TaIr2 (Fd-3m)

TaIr2 was modelled from TaCo2 (Fd-3m) by replacing Co by Ir.

Method
VASP relaxed the cell in r2SCAN, with PBE PAW potentials (Ta_pv, Ir), a 500 eV cutoff, Gaussian smearing of 0.1 eV. That geometry also served for the hybrid HSE06 (VASP) and PBEsol+SOC (VASP). A copy was also relaxed with PBEsol (VASP).

Computing times, on virtual CPUs of a shared Intel Xeon server
Method | k-points | One run
r2SCAN (VASP) | 9×9×9 | 2.3 min on 2 CPUs
PBEsol (VASP) | 9×9×9 | 46 s on 1 CPU
PBEsol+SOC (VASP) | 9×9×9 | 3.6 min on 1 CPU
revTPSS (VASP) | 9×9×9 | 3.7 min on 2 CPUs
OFR2 (VASP) | 9×9×9 | 2.2 min on 1 CPU
HSE06 (VASP) | 8×8×8 | 21 min on 16 CPUs
One run is the wall time to compute the 6-atom cell from scratch, at fixed geometry with those k-points, plus any analysis of its bands, orbitals and charges, which differs between methods. HSE06 (VASP) takes its exact exchange from every second k-point along each axis.

A machine-learned potential finds that this structure, once disturbed, distorts and gains at least 219 meV per atom. HSE06 tends to make a metal's bands too wide and its moments too large, so a GGA is often nearer to measurement. The density of states is a broadened average over interpolated bands, and can be 20% or more from the value at the Fermi level itself.

Structure
The crystal is cubic (Fd-3m). Its primitive cell in extended XYZ format, in Å:
6
Lattice="0 3.6292 3.6292 3.6292 0 3.6292 3.6292 3.6292 0" pbc="T T T"
Ir 0.907 0.907 0.907
Ir 0.907 2.722 2.722
Ir 2.722 2.722 0.907
Ir 2.722 0.907 2.722
Ta 5.444 5.444 5.444
Ta 3.629 3.629 3.629

Properties
Property | Method and value
Formation energy (eV/atom) | r2SCAN gives −0.236, PBEsol gives −0.209
Volume per atom (Å³) | r2SCAN gives 15.93, PBEsol gives 15.70
Bulk modulus (GPa) | r2SCAN gives 320, PBEsol gives 325
Density of states at E_F (states/eV per atom) | r2SCAN gives 1.18, HSE06 gives 0.95, PBEsol gives 1.19, PBEsol+SOC gives 1.01
Shear modulus (GPa) | r2SCAN gives 133, PBEsol gives 142
Debye temperature from elasticity (K) | r2SCAN gives 345, PBEsol gives 354
Highest phonon at Γ (cm⁻¹) | PBEsol gives 301

It has no band gap in r2SCAN, and the states at the Fermi level are mainly Ir d and Ta d. It has none in HSE06 either.

Stability
At 0 K, PBEsol finds it unstable, with imaginary vibration at the zone centre (down to 110i cm⁻¹).